Relaxed structures: InAlO3

Biaxial strain was applied to InAlO3 in the (0001) plane. Positive strain is tensile. Indices refer to the conventional cell of the ordered crystal (P63/mmc). The atoms and the rest of the lattice relaxed, so that the only stress is the imposed one.

InAlO3 (P63/mmc), -2% biaxial strain in the (0001) plane, relaxed in PBEsol:
{"group": "P6_3/mmc", "cell": {"a": 3.189, "c": 12.1}, "sites": [["Al", "2d", "1/3", "2/3", 0.75], ["In", "2a", 0, 0, 0], ["O", "2b", 0, 0, 0.25], ["O", "4f", "1/3", "2/3", 0.593]]}

InAlO3 (P63/mmc), -1% biaxial strain in the (0001) plane, relaxed in PBEsol:
{"group": "P6_3/mmc", "cell": {"a": 3.222, "c": 11.999}, "sites": [["Al", "2d", "1/3", "2/3", 0.75], ["In", "2a", 0, 0, 0], ["O", "2b", 0, 0, 0.25], ["O", "4f", "1/3", "2/3", 0.5923]]}

InAlO3 (P63/mmc), +1% biaxial strain in the (0001) plane, relaxed in PBEsol:
{"group": "P6_3/mmc", "cell": {"a": 3.287, "c": 11.791}, "sites": [["Al", "2d", "1/3", "2/3", 0.75], ["In", "2a", 0, 0, 0], ["O", "2b", 0, 0, 0.25], ["O", "4f", "1/3", "2/3", 0.5909]]}

InAlO3 (P63/mmc), +2% biaxial strain in the (0001) plane, relaxed in PBEsol:
{"group": "P6_3/mmc", "cell": {"a": 3.32, "c": 11.685}, "sites": [["Al", "2d", "1/3", "2/3", 0.75], ["In", "2a", 0, 0, 0], ["O", "2b", 0, 0, 0.25], ["O", "4f", "1/3", "2/3", 0.5902]]}

InAlO3 (P63/mmc), +2% biaxial strain in the (0001) plane, other dimensions held, relaxed in PBEsol:
{"group": "P6_3/mmc", "cell": {"a": 3.32, "c": 11.896}, "sites": [["Al", "2d", "1/3", "2/3", 0.75], ["In", "2a", 0, 0, 0], ["O", "2b", 0, 0, 0.25], ["O", "4f", "1/3", "2/3", 0.5907]]}
